Monoclinic Ba3Ca3S5 from first principles

Ba3Ca3S5 was built from Ca6S5 (C2/m) by making a 1 + 1 superlattice of Ca and Ba (001) planes.

How was it computed?
The geometry is from r2SCAN (VASP, 520 eV cutoff) under symmetry constraints. Values from PBEsol (VASP) and the machine-learned potential PET-OMAD-S follow a separate relaxation.

Computing times, on virtual CPUs of a shared Intel Xeon server
Method | k-points | One run
r2SCAN (VASP) | 6×6×5 | not given
r2SCAN (GPAW) | 6×6×5 | 9.7 min on 8 CPUs
PBEsol (VASP) | 6×6×5 | not given
SCAN+rVV10 (VASP) | 6×6×5 | not given
PET-OMAD-S | n/a | under 1 s on 1 CPU
One run is the wall time to compute the 11-atom cell from scratch, at fixed geometry with those k-points, plus any analysis of its bands, orbitals and charges, which differs between methods.

The formation energy's elemental references include the S8 molecule. The density of states is a broadened average over interpolated bands, and can be 20% or more from the value at the Fermi level itself.

Where are the atoms?
The crystal is monoclinic, Cm (No. 8), with a = 7.407 Å, b = 12.829 Å, c = 7.461 Å, β = 109.3°. Its sites are S 2a (0.010, 0, 0.026), 4b (0.008, 0.3335, 0.027), 4b (0.490, 0.3335, 0.471); Ba 2a (0.249, 0, 0.749), 4b (0.249, 0.3330, 0.747); Ca 2a (0.755, 0, 0.245), 4b (0.245, 0.1698, 0.245).

What does the calculation predict?
Property | r2SCAN | PBEsol | PET-OMAD-S
Formation energy (eV/atom) | −2.129 | −1.898 | −1.892
Volume per atom (Å³) | 30.41 | 29.08 | 28.88
Bulk modulus (GPa) | n/a | n/a | 43
Density of states within 0.4 eV of E_F (states/eV per atom) | 0.34 | 0.42 | n/a

It has no band gap in r2SCAN.

What is known of its stability?
At 0 K, PET-OMAD-S finds no imaginary vibration at the zone centre.